Relaxed structures: Nb3Mo2Cu2

Hydrostatic pressure was applied to Nb3Mo2Cu2. The atoms and the lattice relaxed at each pressure.

Nb3Mo2Cu2 (R3m), unstable to distortion according to a learned potential, relaxed in PBEsol (VASP):
{"group": "R3m", "cell": {"a": 2.76, "c": 49.547}, "sites": [["Cu", "3a", 0, 0, 0.2893], ["Cu", "3a", 0, 0, 0.9951], ["Mo", "3a", 0, 0, 0.1447], ["Mo", "3a", 0, 0, 0.8596], ["Nb", "3a", 0, 0, 0.427], ["Nb", "3a", 0, 0, 0.5771], ["Nb", "3a", 0, 0, 0.7072]]}

Nb3Mo2Cu2 (R3m), at 1.5 GPa, relaxed in r2SCAN (VASP):
{"group": "R3m", "cell": {"a": 2.773, "c": 49.873}, "sites": [["Cu", "3a", 0, 0, 0.2896], ["Cu", "3a", 0, 0, 0.9949], ["Mo", "3a", 0, 0, 0.1445], ["Mo", "3a", 0, 0, 0.86], ["Nb", "3a", 0, 0, 0.4266], ["Nb", "3a", 0, 0, 0.5776], ["Nb", "3a", 0, 0, 0.7068]]}

Nb3Mo2Cu2 (R3m), at 1.5 GPa, relaxed in PBEsol (VASP):
{"group": "R3m", "cell": {"a": 2.753, "c": 49.396}, "sites": [["Cu", "3a", 0, 0, 0.0049], ["Cu", "3a", 0, 0, 0.7107], ["Mo", "3a", 0, 0, 0.1403], ["Mo", "3a", 0, 0, 0.8553], ["Nb", "3a", 0, 0, 0.2929], ["Nb", "3a", 0, 0, 0.4228], ["Nb", "3a", 0, 0, 0.573]]}

Nb3Mo2Cu2 (R3m), at 3 GPa, relaxed in r2SCAN (VASP):
{"group": "R3m", "cell": {"a": 2.766, "c": 49.724}, "sites": [["Cu", "3a", 0, 0, 0.0051], ["Cu", "3a", 0, 0, 0.7104], ["Mo", "3a", 0, 0, 0.14], ["Mo", "3a", 0, 0, 0.8555], ["Nb", "3a", 0, 0, 0.2932], ["Nb", "3a", 0, 0, 0.4224], ["Nb", "3a", 0, 0, 0.5734]]}

Nb3Mo2Cu2 (R3m), at 3 GPa, relaxed in PBEsol (VASP):
{"group": "R3m", "cell": {"a": 2.747, "c": 49.25}, "sites": [["Cu", "3a", 0, 0, 0.005], ["Cu", "3a", 0, 0, 0.7107], ["Mo", "3a", 0, 0, 0.1403], ["Mo", "3a", 0, 0, 0.8553], ["Nb", "3a", 0, 0, 0.2929], ["Nb", "3a", 0, 0, 0.4228], ["Nb", "3a", 0, 0, 0.5731]]}

Nb3Mo2Cu2 (R3m), at 4.5 GPa, relaxed in r2SCAN (VASP):
{"group": "R3m", "cell": {"a": 2.759, "c": 49.584}, "sites": [["Cu", "3a", 0, 0, 0.0052], ["Cu", "3a", 0, 0, 0.7104], ["Mo", "3a", 0, 0, 0.1399], ["Mo", "3a", 0, 0, 0.8555], ["Nb", "3a", 0, 0, 0.2933], ["Nb", "3a", 0, 0, 0.4223], ["Nb", "3a", 0, 0, 0.5735]]}

Nb3Mo2Cu2 (R3m), at 4.5 GPa, relaxed in PBEsol (VASP):
{"group": "R3m", "cell": {"a": 2.74, "c": 49.11}, "sites": [["Cu", "3a", 0, 0, 0.2894], ["Cu", "3a", 0, 0, 0.995], ["Mo", "3a", 0, 0, 0.1447], ["Mo", "3a", 0, 0, 0.8597], ["Nb", "3a", 0, 0, 0.4269], ["Nb", "3a", 0, 0, 0.5772], ["Nb", "3a", 0, 0, 0.7071]]}
